Relaxed structures: YMn3Al4O12

In YMn3Al4O12, one Mn atom in 6 was replaced by Zn, Cd or Pb. All runs used one cell of 40 atoms, in which the atoms and the lattice relaxed.

Zn substituting for Mn in YMn3Al4O12 (Im-3), 1 in 6, spin-polarized, not the ground state, relaxed in r2SCAN (VASP):
{"group": "Pmmm", "cell": {"a": 7.16, "b": 7.173, "c": 7.173}, "sites": [["Al", "8A", 0.2494, 0.2508, 0.2503], ["Mn", "1b", 0.5, 0, 0], ["Mn", "1c", 0, 0, 0.5], ["Mn", "1d", 0.5, 0, 0.5], ["Mn", "1f", 0.5, 0.5, 0], ["Mn", "1g", 0, 0.5, 0.5], ["O", "4u", 0, 0.1806, 0.3027], ["O", "4v", 0.5, 0.3195, 0.1979], ["O", "4w", 0.3039, 0, 0.1819], ["O", "4x", 0.1982, 0.5, 0.3197], ["O", "4y", 0.1824, 0.2972, 0], ["O", "4z", 0.3193, 0.1976, 0.5], ["Y", "1a", 0, 0, 0], ["Y", "1h", 0.5, 0.5, 0.5], ["Zn", "1e", 0, 0.5, 0]]}

Zn substituting for Mn in YMn3Al4O12 (Im-3), 1 in 6, spin-polarized, not the ground state, relaxed in PBEsol (VASP):
{"group": "Pmmm", "cell": {"a": 7.132, "b": 7.17, "c": 7.189}, "sites": [["Al", "8A", 0.2481, 0.25, 0.2513], ["Mn", "1b", 0.5, 0, 0], ["Mn", "1d", 0.5, 0, 0.5], ["Mn", "1e", 0, 0.5, 0], ["Mn", "1f", 0.5, 0.5, 0], ["Mn", "1g", 0, 0.5, 0.5], ["O", "4u", 0, 0.1837, 0.292], ["O", "4v", 0.5, 0.321, 0.1966], ["O", "4w", 0.3044, 0, 0.1788], ["O", "4x", 0.1987, 0.5, 0.3228], ["O", "4y", 0.1835, 0.3088, 0], ["O", "4z", 0.321, 0.1971, 0.5], ["Y", "1a", 0, 0, 0], ["Y", "1h", 0.5, 0.5, 0.5], ["Zn", "1c", 0, 0, 0.5]]}

Cd substituting for Mn in YMn3Al4O12 (Im-3), 1 in 6, spin-polarized, not the ground state, relaxed in r2SCAN (VASP):
{"group": "Pmmm", "cell": {"a": 7.133, "b": 7.213, "c": 7.27}, "sites": [["Al", "8A", 0.2508, 0.2521, 0.2484], ["Cd", "1c", 0, 0, 0.5], ["Mn", "1b", 0.5, 0, 0], ["Mn", "1d", 0.5, 0, 0.5], ["Mn", "1e", 0, 0.5, 0], ["Mn", "1f", 0.5, 0.5, 0], ["Mn", "1g", 0, 0.5, 0.5], ["O", "4u", 0, 0.1924, 0.2772], ["O", "4v", 0.5, 0.3206, 0.1979], ["O", "4w", 0.3025, 0, 0.1797], ["O", "4x", 0.2005, 0.5, 0.323], ["O", "4y", 0.1893, 0.3117, 0], ["O", "4z", 0.3172, 0.1972, 0.5], ["Y", "1a", 0, 0, 0], ["Y", "1h", 0.5, 0.5, 0.5]]}

Cd substituting for Mn in YMn3Al4O12 (Im-3), 1 in 6, spin-polarized, not the ground state, relaxed in PBEsol (VASP):
{"group": "Pmmm", "cell": {"a": 7.106, "b": 7.21, "c": 7.286}, "sites": [["Al", "8A", 0.2499, 0.2524, 0.2488], ["Cd", "1c", 0, 0, 0.5], ["Mn", "1b", 0.5, 0, 0], ["Mn", "1d", 0.5, 0, 0.5], ["Mn", "1e", 0, 0.5, 0], ["Mn", "1f", 0.5, 0.5, 0], ["Mn", "1g", 0, 0.5, 0.5], ["O", "4u", 0, 0.1914, 0.2735], ["O", "4v", 0.5, 0.3227, 0.1975], ["O", "4w", 0.3039, 0, 0.1777], ["O", "4x", 0.2006, 0.5, 0.3256], ["O", "4y", 0.19, 0.3154, 0], ["O", "4z", 0.3185, 0.1963, 0.5], ["Y", "1a", 0, 0, 0], ["Y", "1h", 0.5, 0.5, 0.5]]}

Pb substituting for Mn in YMn3Al4O12 (Im-3), 1 in 6, spin-polarized, not the ground state, relaxed in r2SCAN (VASP):
{"group": "Pmmm", "cell": {"a": 7.121, "b": 7.255, "c": 7.349}, "sites": [["Al", "8A", 0.2521, 0.2552, 0.2442], ["Mn", "1b", 0.5, 0, 0], ["Mn", "1d", 0.5, 0, 0.5], ["Mn", "1e", 0, 0.5, 0], ["Mn", "1f", 0.5, 0.5, 0], ["Mn", "1g", 0, 0.5, 0.5], ["O", "4u", 0, 0.1985, 0.2704], ["O", "4v", 0.5, 0.321, 0.1988], ["O", "4w", 0.3018, 0, 0.1793], ["O", "4x", 0.2021, 0.5, 0.3246], ["O", "4y", 0.1912, 0.3122, 0], ["O", "4z", 0.3152, 0.1958, 0.5], ["Pb", "1c", 0, 0, 0.5], ["Y", "1a", 0, 0, 0], ["Y", "1h", 0.5, 0.5, 0.5]]}

Pb substituting for Mn in YMn3Al4O12 (Im-3), 1 in 6, spin-polarized, not the ground state, relaxed in PBEsol (VASP):
{"group": "Pmmm", "cell": {"a": 7.116, "b": 7.233, "c": 7.353}, "sites": [["Al", "8A", 0.2521, 0.255, 0.2439], ["Mn", "1b", 0.5, 0, 0], ["Mn", "1d", 0.5, 0, 0.5], ["Mn", "1e", 0, 0.5, 0], ["Mn", "1f", 0.5, 0.5, 0], ["Mn", "1g", 0, 0.5, 0.5], ["O", "4u", 0, 0.197, 0.2691], ["O", "4v", 0.5, 0.3228, 0.1988], ["O", "4w", 0.3022, 0, 0.1774], ["O", "4x", 0.202, 0.5, 0.327], ["O", "4y", 0.1904, 0.313, 0], ["O", "4z", 0.3152, 0.1934, 0.5], ["Pb", "1c", 0, 0, 0.5], ["Y", "1a", 0, 0, 0], ["Y", "1h", 0.5, 0.5, 0.5]]}
